Relaxed structures from a DFT study of Y on B's site in BN (F-43m); neutral

They can include metastable forms, forms that only their symmetry keeps from distorting, and reference structures, such as a clean host or a free molecule. Many lattices were held, and may come from another functional.

A supercell with the defect (31 B, 32 N and 1 Y atoms), relaxed in r2SCAN:
64
Lattice="0 7.2267 0 -7.2267 0 0 0 0 7.2267" pbc="T T T"
B -3.613 0 0.001
Y 0 0 0
B -5.364 1.863 0.046
B -3.613 3.613 0.001
B 0 3.613 0.001
B -1.863 5.364 0.046
N -2.708 0.898 0.899
N -0.898 2.708 0.899
N -4.476 2.75 0.908
N -6.328 4.519 0.899
N -2.75 4.476 0.908
N -4.519 6.328 0.899
N -6.093 1.134 1.134
N -1.134 6.093 1.134
B -3.6 1.814 1.815
B -5.413 3.627 1.815
B -1.814 3.6 1.815
B -3.627 5.412 1.815
B -5.364 0.046 1.863
B -7.181 1.863 1.863
B -0.046 5.364 1.863
B -1.863 7.181 1.863
N -0.898 0.898 2.709
N -2.709 2.709 2.71
N -4.517 4.517 2.71
N -6.328 6.328 2.709
N -4.476 0.907 2.751
N -6.319 2.75 2.751
N -0.907 4.476 2.751
N -2.75 6.319 2.751
B -3.613 0 3.614
B 0 0 3.614
B -5.413 1.814 3.627
B -1.814 1.814 3.6
B -3.613 3.613 3.614
B 0 3.613 3.614
B -5.413 5.412 3.6
B -1.814 5.412 3.627
N -6.329 0.898 4.519
N -2.75 0.907 4.477
N -4.517 2.709 4.518
N -0.907 2.75 4.477
N -6.319 4.476 4.477
N -2.709 4.517 4.518
N -4.476 6.319 4.477
N -0.898 6.328 4.519
B -1.863 0.046 5.364
B -3.627 1.814 5.413
B -0.046 1.863 5.365
B -5.413 3.6 5.413
B -1.814 3.627 5.413
B -7.181 5.364 5.364
B -3.6 5.412 5.413
B -5.364 7.181 5.365
N -1.134 1.134 6.093
N -6.093 6.093 6.093
N -4.519 0.898 6.329
N -6.329 2.708 6.329
N -2.75 2.75 6.32
N -4.476 4.476 6.32
N -0.898 4.519 6.329
N -2.708 6.328 6.329
B -1.863 1.863 7.181
B -5.364 5.364 7.181

A supercell with the defect (107 B, 108 N and 1 Y atoms), relaxed in r2SCAN:
216
Lattice="0 10.84 0 -10.84 0 0 0 0 10.84" pbc="T T T"
B -7.219 -0.001 -0.001
B -3.62 -0.001 -0.001
B -5.419 1.81 -0.001
B -8.966 1.872 0.049
B -7.2 3.639 0.003
B 0.001 3.62 -0.001
B -9.028 5.419 -0.001
B -5.419 5.419 -0.001
B -1.81 5.419 -0.001
B -3.638 7.2 0.003
B 0.001 7.219 -0.001
B -5.419 9.028 -0.001
B -1.871 8.967 0.048
N -6.318 0.906 0.907
N -2.714 0.897 0.897
N -4.52 2.715 0.905
N -0.897 2.713 0.897
N -8.07 2.769 0.912
N -9.932 4.521 0.907
N -6.31 4.529 0.905
N -2.715 4.52 0.905
N -8.124 6.319 0.905
N -4.529 6.31 0.905
N -0.907 6.318 0.906
N -9.941 8.125 0.897
N -6.319 8.124 0.905
N -2.769 8.07 0.911
N -8.126 9.942 0.897
N -4.521 9.932 0.906
N -9.697 1.142 1.143
N -1.14 9.699 1.14
B -5.419 -0.001 1.81
B -7.197 1.823 1.823
B -3.615 1.807 1.807
B -9.016 3.641 1.823
B -5.415 3.619 1.81
B -1.807 3.615 1.807
B -7.22 5.424 1.81
B -3.618 5.415 1.81
B 0.001 5.419 1.81
B -9.031 7.224 1.807
B -5.424 7.22 1.81
B -1.823 7.198 1.823
B -7.224 9.032 1.807
B -3.641 9.016 1.823
B -8.966 0.048 1.873
B -10.791 1.872 1.873
B -0.048 8.967 1.871
B -1.871 10.791 1.871
N -4.52 0.905 2.715
N -0.897 0.897 2.714
N -6.31 2.72 2.72
N -2.709 2.709 2.709
N -8.119 4.529 2.72
N -4.516 4.516 2.713
N -0.905 4.52 2.715
N -9.934 6.319 2.715
N -6.323 6.323 2.713
N -2.72 6.31 2.72
N -8.13 8.13 2.709
N -4.529 8.119 2.72
N -9.941 9.942 2.714
N -6.319 9.934 2.715
N -8.069 0.912 2.77
N -9.927 2.769 2.77
N -0.912 8.07 2.769
N -2.769 9.927 2.769
B -7.2 0.004 3.639
B 0.001 -0.001 3.619
B -9.015 1.823 3.641
B -5.415 1.811 3.618
B -1.807 1.807 3.615
B -10.835 3.639 3.639
B -7.219 3.62 3.62
B -3.613 3.613 3.613
B -9.028 5.424 3.618
B -5.419 5.419 3.615
B -1.81 5.415 3.618
B -7.225 7.225 3.613
B -3.62 7.219 3.619
B -0.003 7.2 3.638
B -9.031 9.032 3.614
B -5.424 9.028 3.618
B -1.823 9.016 3.641
B -3.638 10.835 3.638
N -9.932 0.906 4.521
N -6.31 0.905 4.529
N -2.715 0.905 4.52
N -8.119 2.72 4.529
N -4.516 2.713 4.516
N -0.905 2.715 4.52
N -9.933 4.529 4.529
N -6.32 4.519 4.519
N -2.713 4.516 4.516
N -8.125 6.323 4.516
N -4.519 6.32 4.519
N -0.906 6.31 4.529
N -9.934 8.124 4.52
N -6.323 8.125 4.516
N -2.72 8.119 4.529
N -8.124 9.934 4.52
N -4.529 9.933 4.529
N -0.907 9.932 4.521
B -9.028 -0.001 5.419
B -5.419 -0.001 5.419
B -1.81 -0.001 5.419
B -7.22 1.811 5.424
B -3.619 1.811 5.414
B 0.001 1.81 5.419
B -9.028 3.619 5.424
B -5.419 3.615 5.419
B -1.81 3.619 5.415
B -7.223 5.419 5.419
B -3.615 5.419 5.419
B 0.001 5.419 5.419
B -9.028 7.22 5.414
B -5.419 7.223 5.419
B -1.81 7.22 5.424
B -7.22 9.028 5.415
B -3.618 9.028 5.424
B 0.001 9.028 5.419
N -8.124 0.905 6.319
N -4.529 0.905 6.31
N -0.907 0.906 6.318
N -9.934 2.714 6.319
N -6.323 2.713 6.323
N -2.72 2.72 6.31
N -8.126 4.516 6.323
N -4.519 4.519 6.32
N -0.906 4.529 6.31
N -9.933 6.309 6.31
N -6.32 6.32 6.32
N -2.713 6.323 6.323
N -8.119 8.119 6.31
N -4.516 8.125 6.323
N -0.905 8.124 6.319
N -9.932 9.932 6.318
N -6.31 9.933 6.31
N -2.715 9.934 6.319
B -3.639 0.004 7.2
B 0 -0.001 7.219
B -9.032 1.807 7.224
B -5.424 1.811 7.22
B -1.823 1.823 7.197
B -7.225 3.613 7.225
B -3.62 3.62 7.219
B -0.004 3.639 7.2
B -9.028 5.415 7.22
B -5.419 5.419 7.223
B -1.811 5.424 7.22
B -10.835 7.2 7.2
B -7.219 7.219 7.219
B -3.613 7.225 7.225
B -9.016 9.015 7.197
B -5.415 9.028 7.22
B -1.807 9.032 7.224
B -7.2 10.835 7.2
N -9.942 0.897 8.126
N -6.319 0.905 8.124
N -2.77 0.912 8.069
N -8.13 2.708 8.13
N -4.529 2.72 8.119
N -0.912 2.769 8.069
N -9.934 4.52 8.124
N -6.323 4.516 8.125
N -2.72 4.529 8.119
N -8.119 6.31 8.119
N -4.516 6.323 8.125
N -0.905 6.319 8.124
N -9.927 8.069 8.069
N -6.31 8.119 8.119
N -2.709 8.13 8.13
N -8.069 9.927 8.069
N -4.52 9.934 8.124
N -0.897 9.942 8.126
B -5.419 -0.001 9.028
B -1.873 0.048 8.966
B -7.224 1.807 9.031
B -3.641 1.823 9.015
B -0.049 1.872 8.966
B -9.032 3.614 9.031
B -5.424 3.619 9.028
B -1.823 3.641 9.015
B -7.22 5.415 9.028
B -3.619 5.424 9.028
B 0.001 5.419 9.028
B -9.015 7.197 9.015
B -5.415 7.22 9.028
B -1.807 7.224 9.031
B -10.791 8.966 8.966
B -7.197 9.015 9.015
B -3.615 9.032 9.031
B -8.966 10.79 8.966
N -1.143 1.142 9.697
N -9.697 9.695 9.697
N -8.126 0.897 9.942
N -4.521 0.907 9.932
N -9.942 2.713 9.942
N -6.319 2.714 9.934
N -2.77 2.769 9.927
N -8.124 4.52 9.934
N -4.529 4.529 9.933
N -0.907 4.521 9.932
N -9.932 6.318 9.932
N -6.31 6.309 9.933
N -2.715 6.319 9.934
N -8.069 8.069 9.927
N -4.52 8.124 9.934
N -0.897 8.125 9.941
N -6.318 9.932 9.932
N -2.714 9.942 9.941
Y -10.836 0.002 10.836
B -1.873 1.872 10.79
B -3.639 3.639 10.835
B -7.2 7.2 10.835
B -8.966 8.966 10.79

A supercell with the defect (31 B, 32 N and 1 Y atoms), relaxed in HSE06 with r2SCAN's correction to the forces for the k-mesh:
64
Lattice="0 7.1949 0 -7.1949 0 0 0 0 7.1949" pbc="T T T"
B -5.337 1.854 0.04
B -1.852 5.338 0.04
N -2.694 0.891 0.893
N -4.455 2.735 0.902
N -0.893 2.693 0.893
N -6.299 4.496 0.893
N -2.737 4.453 0.902
N -4.498 6.297 0.893
N -6.065 1.126 1.127
N -1.128 6.063 1.127
B -3.582 1.805 1.803
B -5.386 3.609 1.803
B -1.803 3.584 1.803
B -3.607 5.387 1.803
B -5.337 0.042 1.851
B -7.148 1.854 1.851
B -0.04 5.338 1.852
B -1.852 7.15 1.852
N -4.455 0.9 2.736
N -0.893 0.891 2.694
N -6.29 2.735 2.736
N -2.696 2.694 2.696
N -4.496 4.494 2.696
N -0.902 4.453 2.737
N -6.299 6.297 2.694
N -2.737 6.288 2.737
B -5.385 1.805 3.606
B -1.803 1.805 3.581
B -7.192 3.596 3.594
B -3.594 3.596 3.594
B -5.386 5.387 3.581
B -1.803 5.387 3.607
B -7.192 7.194 3.594
B -3.594 7.193 3.594
N -6.299 0.891 4.497
N -2.737 0.9 4.455
N -4.496 2.694 4.496
N -0.902 2.735 4.455
N -6.29 4.454 4.455
N -2.696 4.494 4.496
N -4.455 6.288 4.455
N -0.893 6.297 4.498
B -1.852 0.042 5.336
B -0.04 1.854 5.336
B -7.148 5.339 5.336
B -5.337 7.15 5.336
B -3.607 1.805 5.385
B -5.385 3.584 5.385
B -1.803 3.609 5.385
B -3.582 5.387 5.385
N -1.127 1.126 6.064
N -6.064 6.063 6.064
N -4.498 0.891 6.299
N -6.299 2.693 6.299
N -2.737 2.735 6.29
N -4.455 4.454 6.29
N -0.893 4.496 6.299
N -2.694 6.297 6.299
B -1.852 1.854 7.148
B -5.337 5.339 7.148
B -7.192 3.596 7.191
B -3.594 3.596 7.191
Y -7.192 7.193 7.191
B -3.594 7.194 7.191

A supercell with the defect (31 B, 32 N and 1 Y atoms), relaxed in PBEsol with r2SCAN's correction to the forces for the k-mesh:
64
Lattice="0 7.2134 0 -7.2134 0 0 0 0 7.2134" pbc="T T T"
B -5.352 1.857 0.038
B -1.854 5.355 0.037
N -2.702 0.894 0.896
N -4.467 2.742 0.904
N -0.896 2.699 0.895
N -6.315 4.507 0.896
N -2.743 4.466 0.904
N -4.509 6.313 0.895
N -6.08 1.129 1.132
N -1.128 6.08 1.128
B -3.591 1.809 1.807
B -5.399 3.617 1.807
B -1.807 3.594 1.807
B -3.615 5.402 1.807
B -5.352 0.039 1.855
B -7.17 1.857 1.855
B -0.037 5.355 1.854
B -1.854 7.172 1.854
N -4.467 0.902 2.744
N -0.896 0.894 2.702
N -6.306 2.742 2.744
N -2.703 2.701 2.703
N -4.507 4.506 2.703
N -0.905 4.466 2.743
N -6.315 6.313 2.702
N -2.743 6.304 2.743
B -5.399 1.809 3.615
B -1.808 1.809 3.591
B -7.21 3.606 3.603
B -3.603 3.606 3.603
B -5.399 5.401 3.591
B -1.807 5.402 3.615
B -7.21 7.212 3.603
B -3.603 7.212 3.603
N -6.315 0.893 4.509
N -2.744 0.902 4.467
N -4.508 2.701 4.507
N -0.905 2.742 4.467
N -6.306 4.465 4.467
N -2.703 4.506 4.507
N -4.467 6.304 4.467
N -0.896 6.313 4.509
B -1.855 0.039 5.352
B -3.616 1.809 5.399
B -0.038 1.857 5.351
B -5.399 3.593 5.399
B -1.808 3.617 5.399
B -7.17 5.353 5.352
B -3.591 5.401 5.399
B -5.351 7.171 5.351
N -1.133 1.129 6.08
N -6.08 6.076 6.08
N -4.51 0.893 6.315
N -6.315 2.699 6.315
N -2.744 2.742 6.306
N -4.467 4.465 6.306
N -0.896 4.507 6.315
N -2.702 6.313 6.315
Y -7.207 0.002 7.206
B -1.855 1.857 7.169
B -7.21 3.605 7.21
B -3.603 3.606 7.21
B -5.352 5.353 7.169
B -3.603 7.212 7.21
